Relaxed structures: TiC

The outermost plane of Ti on both faces of a (001) film of TiC was replaced by Zr, Mo or Hf. The film has 8 atoms in its cell. They relaxed, at the in-plane lattice that an earlier step gave it.

A (001) film of TiC, about 9 Å thick, relaxed in PBE (Quantum ESPRESSO):
8
Lattice="3.0633 0 0 0 3.0633 0 0 0 19.5031" pbc="T T F"
C 0 0 6.466
Ti 1.532 1.532 6.583
Ti 0 0 8.684
C 1.532 1.532 8.669
C 0 0 10.834
Ti 1.532 1.532 10.819
Ti 0 0 12.92
C 1.532 1.532 13.037

A (001) film of TiC, about 9 Å thick, with Zr for the outermost Ti, relaxed in PBE (Quantum ESPRESSO):
8
Lattice="3.0633 0 0 0 3.0633 0 0 0 19.5822" pbc="T T F"
C 0 0 6.385
Zr 1.532 1.532 6.461
Ti 0 0 8.731
C 1.532 1.532 8.713
C 0 0 10.869
Ti 1.532 1.532 10.851
Zr 0 0 13.121
C 1.532 1.532 13.198

A (001) film of TiC, about 9 Å thick, with Mo for the outermost Ti, relaxed in PBE (Quantum ESPRESSO):
8
Lattice="3.0633 0 0 0 3.0633 0 0 0 19.5822" pbc="T T F"
C 0 0 6.503
Mo 1.532 1.532 6.714
C 1.532 1.532 8.691
Ti 0 0 8.761
Ti 1.532 1.532 10.822
C 0 0 10.891
Mo 0 0 12.868
C 1.532 1.532 13.079

A (001) film of TiC, about 9 Å thick, with Hf for the outermost Ti, relaxed in PBE (Quantum ESPRESSO):
8
Lattice="3.0633 0 0 0 3.0633 0 0 0 19.5822" pbc="T T F"
C 0 0 6.363
Hf 1.532 1.532 6.486
Ti 0 0 8.734
C 1.532 1.532 8.715
Ti 1.532 1.532 10.848
C 0 0 10.867
Hf 0 0 13.097
C 1.532 1.532 13.219
